Relaxed structures: Nb6C5

Biaxial strain was applied to Nb6C5 in the (010) plane. Positive strain is tensile. The atoms and the rest of the lattice relaxed, so that the only stress is the imposed one.

Nb6C5 (C2/m), +1.5% biaxial strain in the (010) plane, relaxed in PBEsol (VASP):
{"group": "C2/m", "cell": {"a": 5.531, "b": 9.332, "c": 5.517, "beta": 109.64}, "sites": [["C", "2d", 0, 0.5, 0.5], ["C", "4g", 0, 0.3343, 0], ["C", "4h", 0, 0.1668, 0.5], ["Nb", "4i", 0.2339, 0.5, 0.2655], ["Nb", "8j", 0.239, 0.3235, 0.7458]]}

Nb6C5 (C2/m), +3% biaxial strain in the (010) plane, relaxed in PBEsol (VASP):
{"group": "C2/m", "cell": {"a": 5.612, "b": 9.256, "c": 5.598, "beta": 109.64}, "sites": [["C", "2d", 0, 0.5, 0.5], ["C", "4g", 0, 0.3333, 0], ["C", "4h", 0, 0.1666, 0.5], ["Nb", "4i", 0.2316, 0.5, 0.2677], ["Nb", "8j", 0.2364, 0.323, 0.7453]]}

Nb6C5 (C2/m), +4.5% biaxial strain in the (010) plane, relaxed in PBEsol (VASP):
{"group": "C2/m", "cell": {"a": 5.694, "b": 9.186, "c": 5.68, "beta": 109.64}, "sites": [["C", "2d", 0, 0.5, 0.5], ["C", "4g", 0, 0.3322, 0], ["C", "4h", 0, 0.1663, 0.5], ["Nb", "4i", 0.2294, 0.5, 0.2699], ["Nb", "8j", 0.2333, 0.3225, 0.7447]]}

Nb6C5 (C2/m), +4.5% biaxial strain in the (010) plane, other dimensions held, relaxed in PBEsol (VASP):
{"group": "C2/m", "cell": {"a": 5.694, "b": 9.416, "c": 5.68, "beta": 109.64}, "sites": [["C", "2d", 0, 0.5, 0.5], ["C", "4g", 0, 0.3326, 0], ["C", "4h", 0, 0.1657, 0.5], ["Nb", "4i", 0.2291, 0.5, 0.2717], ["Nb", "8j", 0.2318, 0.3204, 0.7442]]}
